Relaxed structures: ScPb2BiO6

In ScPb2BiO6, every Pb atom was replaced by Ca, Sn or Ba. Each began in the structure of ScPb2BiO6, and the atoms and the lattice relaxed within its symmetry.

ScPb2BiO6 (P4/mmm), unstable to distortion according to a learned potential, relaxed in PBEsol (Quantum ESPRESSO):
{"group": "P4/mmm", "cell": {"a": 4.147, "c": 8.237}, "sites": [["Bi", "1c", 0.5, 0.5, 0], ["O", "2e", 0, 0.5, 0.5], ["O", "2f", 0, 0.5, 0], ["O", "2h", 0.5, 0.5, 0.2499], ["Pb", "2g", 0, 0, 0.2857], ["Sc", "1d", 0.5, 0.5, 0.5]]}

ScSn2BiO6 (P4/mmm), held on the lattice of ScPb2BiO6, relaxed in PBEsol (Quantum ESPRESSO):
{"group": "P4/mmm", "cell": {"a": 4.147, "c": 8.238}, "sites": [["Bi", "1c", 0.5, 0.5, 0], ["O", "2e", 0, 0.5, 0.5], ["O", "2f", 0, 0.5, 0], ["O", "2h", 0.5, 0.5, 0.2514], ["Sc", "1d", 0.5, 0.5, 0.5], ["Sn", "2g", 0, 0, 0.2908]]}
